Relaxed structures: AuPdSn2

In AuPdSn2, one Pd atom in 9 was replaced by Ga or Ge. All runs used one cell of 36 atoms, in which the atoms and the lattice relaxed.

Ga substituting for Pd in AuPdSn2 (P-3m1), 1 in 9, relaxed in PBE (VASP):
{"group": "R-3m", "cell": {"a": 12.792, "c": 17.008}, "sites": [["Au", "3b", 0, 0, 0.5], ["Au", "6c", 0, 0, 0.1618], ["Au", "18g", 0, 0.3333, 0.5], ["Ga", "3a", 0, 0, 0], ["Pd", "6c", 0, 0, 0.3303], ["Pd", "18f", 0, 0.3369, 0], ["Sn", "18h", 0.1019, 0.551, 0.7441], ["Sn", "18h", 0.1097, 0.2194, 0.4115], ["Sn", "18h", 0.1106, 0.2212, 0.746]]}

Ge substituting for Pd in AuPdSn2 (P-3m1), 1 in 9, relaxed in PBE (VASP):
{"group": "R-3m", "cell": {"a": 12.806, "c": 17.017}, "sites": [["Au", "3b", 0, 0, 0.5], ["Au", "6c", 0, 0, 0.1645], ["Au", "18g", 0, 0.3355, 0.5], ["Ge", "3a", 0, 0, 0], ["Pd", "6c", 0, 0, 0.3322], ["Pd", "18f", 0, 0.3364, 0], ["Sn", "18h", 0.1019, 0.5509, 0.7444], ["Sn", "18h", 0.1103, 0.2206, 0.4122], ["Sn", "18h", 0.1105, 0.2211, 0.7447]]}
